Relaxed structures: VS2

A uniaxial stress strained a sheet of VS2 along a shortest lattice vector. Positive strain is tensile. The atoms and the rest of the lattice relaxed, so that the only stress is the imposed one.

A sheet of VS2, -1.5% uniaxial strain along a shortest lattice vector, spin-polarized, relaxed in PBEsol (GPAW):
3
Lattice="3.0816 0 0 -1.5408 2.7199 0 0 0 16.0079" pbc="T T F"
S 1.541 0.909 6.512
V 1.541 2.715 8.004
S 1.541 0.909 9.496

A sheet of VS2, -0.75% uniaxial strain along a shortest lattice vector, spin-polarized, relaxed in PBEsol (GPAW):
3
Lattice="3.1051 0 0 -1.5525 2.7148 0 0 0 16.0079" pbc="T T F"
S 1.553 0.906 6.515
V 1.553 2.712 8.004
S 1.553 0.906 9.493

A sheet of VS2, +0.75% uniaxial strain along a shortest lattice vector, spin-polarized, relaxed in PBEsol (GPAW):
3
Lattice="3.152 0 0 -1.576 2.7038 0 0 0 16.0079" pbc="T T F"
S 1.576 0.9 6.52
V 0 0.003 8.004
S 1.576 0.9 9.488

A sheet of VS2, +1.5% uniaxial strain along a shortest lattice vector, spin-polarized, relaxed in PBEsol (GPAW):
3
Lattice="3.1755 0 0 -1.5877 2.6979 0 0 0 16.0079" pbc="T T F"
S 1.588 0.897 6.522
V 0 0.005 8.004
S 1.588 0.897 9.486

A sheet of VS2, +1.5% uniaxial strain along a shortest lattice vector, other dimensions held, spin-polarized, relaxed in PBEsol (GPAW):
3
Lattice="3.1755 0 0 -1.5877 2.7094 0 0 0 16.0079" pbc="T T F"
S 1.588 0.901 6.524
V 0 0.004 8.004
S 1.588 0.901 9.484
